Fe2Ni (Cmcm)

This crystal was built from Fe2Ni (Fmmm; itself made from Fe by substitution) by rearranging the Fe and Ni atoms into a pattern of space group Cmcm.

How was it computed?
The geometry is from PBE (VASP, 450 eV cutoff) under symmetry constraints. Values from the machine-learned potential SevenNet-l3i5 follow a separate relaxation.

Computing times, on virtual CPUs of a shared server
Method | k-points | One run
PBE (VASP) | 11×11×11 | 2.4 min on 6 CPUs
SevenNet-l3i5 | n/a | 1 s on 1 CPU
One run is the wall time to compute the 6-atom cell from scratch, at fixed geometry with those k-points, plus any analysis of its bands, orbitals and charges, which differs between methods.

The density of states is a broadened average over interpolated bands, and can be 20% or more from the value at the Fermi level itself. Bulk Fe2Ni (Cmcm order) was computed with parallel spins. At its relaxed geometry under PBE, the lower of two antiparallel starts ends about 40 meV per magnetic atom higher, and no other order was tried.

Where are the atoms?
{"space_group": "Cmcm (No. 63)", "abc_angstrom": [3.575, 11.131, 3.46], "angles": [90, 90, 90], "sites": [["Fe", "4c", 0, 0.248, 0.25], ["Fe", "4c", 0, 0.0798, 0.75], ["Ni", "4c", 0, 0.5814, 0.25]]}

What does the calculation predict?
Formation energy (eV/atom): PBE gives 0.005, SevenNet-l3i5 gives −0.052
Spin moment per atom (μB): PBE gives 1.90
Volume per atom (Å³): PBE gives 11.47, SevenNet-l3i5 gives 11.58
Bulk modulus (GPa): SevenNet-l3i5 gives 191
Density of states within 0.4 eV of E_F (states/eV per atom): PBE gives 0.93

It has no band gap in PBE, and the states at the Fermi level are mainly Fe d and Ni d.

What is known of its stability?
At 0 K, SevenNet-l3i5 finds no imaginary vibration in a supercell of 48 atoms. In PBE another ordering, of space group Fmmm, lies 18 meV/atom lower.